NbTaGa6 (C2/m)

NbTaGa6 was built from NbVGa6 (C2/m; itself made from NbNi3 by substitution) by replacing V by Ta.

How was it computed?
GPAW relaxed the cell in PBEsol, with GPAW's PBE PAW data sets, plane waves to 550 eV, Gaussian smearing of 0.1 eV. A copy was also relaxed with the machine-learned potential PET-MAD-S 1.6.

Computing times, on virtual CPUs of a shared server
Method | k-points | One run
PBEsol (GPAW) | 10×10×5 | 2.7 min on 4 CPUs
r2SCAN (GPAW) | 10×10×5 | 4.2 min on 8 CPUs
PET-MAD-S 1.6 | n/a | under 1 s on 1 CPU
One run is the wall time to compute the 8-atom cell from scratch, at fixed geometry with those k-points, plus any analysis of its bands, orbitals and charges, which differs between methods.

The density of states is a broadened average over interpolated bands, and can be 20% or more from the value at the Fermi level itself.

What does the calculation predict?
Formation energy (eV/atom): PBEsol gives −0.307, PET-MAD-S 1.6 gives −0.281
Volume per atom (Å³): PBEsol gives 15.55, PET-MAD-S 1.6 gives 15.57
Bulk modulus (GPa): PET-MAD-S 1.6 gives 113
Density of states at E_F (states/eV per atom): PBEsol gives 0.17

It has no band gap in PBEsol, and the states at the Fermi level are mainly Nb d and Ta d.

What is known of its stability?
At 0 K, PET-MAD-S 1.6 finds no imaginary vibration in a supercell of 64 atoms.

Where are the atoms?
data_NbTaGa6
_symmetry_space_group_name_H-M 'C2/m'
_symmetry_Int_Tables_number 12
_cell_length_a 9.464
_cell_length_b 3.786
_cell_length_c 7.574
_cell_angle_alpha 90
_cell_angle_beta 113.59
_cell_angle_gamma 90
loop_
_atom_site_label
_atom_site_fract_x
_atom_site_fract_y
_atom_site_fract_z
Ta1 0 0 0
Ga1 0.7501 0 0.1248
Ga2 0.5005 0 0.2512
Ga3 0.2501 0 0.3747
Nb1 0 0 0.5